Tetragonal Ti3Co5B2 from first principles

The starting structure is Materials Project mp-504617.

Method
VASP relaxed the atoms and the lattice in PBE, with PBE PAW potentials (B, Ti_pv, Co), a 520 eV cutoff, Gaussian smearing of 0.1 eV and 3×3×9 k-points along the computed cell's own vectors. The spins are collinear and spin–orbit coupling is left out, so no moment has an orbital part. An atom's moment is the part within a sphere round it, so the atoms' moments needn't add up to the cell's.

Computing times, on virtual CPUs of a shared server
Method | k-points | Work | Runs | Total CPU time
PBE (VASP) | 3×3×9 | 1 cell of 20 atoms, relaxed | 4 | 1.9 h
A total includes any relaxation, mostly from another method's geometry, and further runs for band edges, spin states, other properties or references, whose cells and meshes can differ.

The PBE formation energy is against the pure elements, each relaxed by the same method, and has no fitted corrections. In a test on known compounds, such values lay typically 0.05 eV per atom from measured enthalpies, and over 0.18 in one case of ten. It doesn't show whether the crystal is stable against other compounds.

Results
Net spin moment of the 20-atom cell: PBE gives 0.01 μB
Formation energy: PBE gives −0.556 eV/atom
Volume: PBE gives 10.85 Å³ per atom

In PBE the state given has no atom with a moment of 0.1 μB or more, and no gap or one of under 0.1 eV. Its spins started with sizes of 2.5 μB on Co. The crystal was first relaxed from a start with parallel spins, and two other patterns of signs were then tried at that geometry. Both ended with much the same moments as the first. An order that wasn't tried may lie lower. The relaxation kept the symmetry of the atoms and their starting spins. Any distortions of under 0.02 Å were then averaged out.

Structure
The crystal is tetragonal (P4/mbm). Its 20-atom cell in JSON:
{"lattice_angstrom": [[8.4414, 0.0, 0.0], [0.0, 8.4414, 0.0], [0.0, 0.0, 3.046]], "species": ["B", "B", "B", "B", "Ti", "Ti", "Ti", "Ti", "Ti", "Ti", "Co", "Co", "Co", "Co", "Co", "Co", "Co", "Co", "Co", "Co"], "fractional": [[0.621, 0.121, 0.0], [0.879, 0.621, 0.0], [0.121, 0.379, 0.0], [0.379, 0.879, 0.0], [0.5, 0.5, 0.0], [0.0, 0.0, 0.0], [0.8258, 0.3258, 0.0], [0.6742, 0.8258, 0.0], [0.3258, 0.1742, 0.0], [0.1742, 0.6742, 0.0], [0.5, 0.0, 0.5], [0.0, 0.5, 0.5], [0.7205, 0.5708, 0.5], [0.4292, 0.7205, 0.5], [0.5708, 0.2795, 0.5], [0.2795, 0.4292, 0.5], [0.2205, 0.9292, 0.5], [0.7795, 0.0708, 0.5], [0.0708, 0.2205, 0.5], [0.9292, 0.7795, 0.5]]}

Spin moments in μB, in the same order of atoms:
PBE: 0.00 0.00 0.00 0.00 0.00 0.00 0.00 0.00 0.00 0.00 0.00 0.00 0.00 0.00 0.00 0.00 0.00 0.00 0.00 0.00

Experiment
The measured lattice constant a is 8.489 Å (Crystallography Open Database entry 1510633, 1971), while PBE gives 8.441 Å. The measured lattice constant c is 3.038 Å (Crystallography Open Database entry 1510633, 1971), while PBE gives 3.046 Å.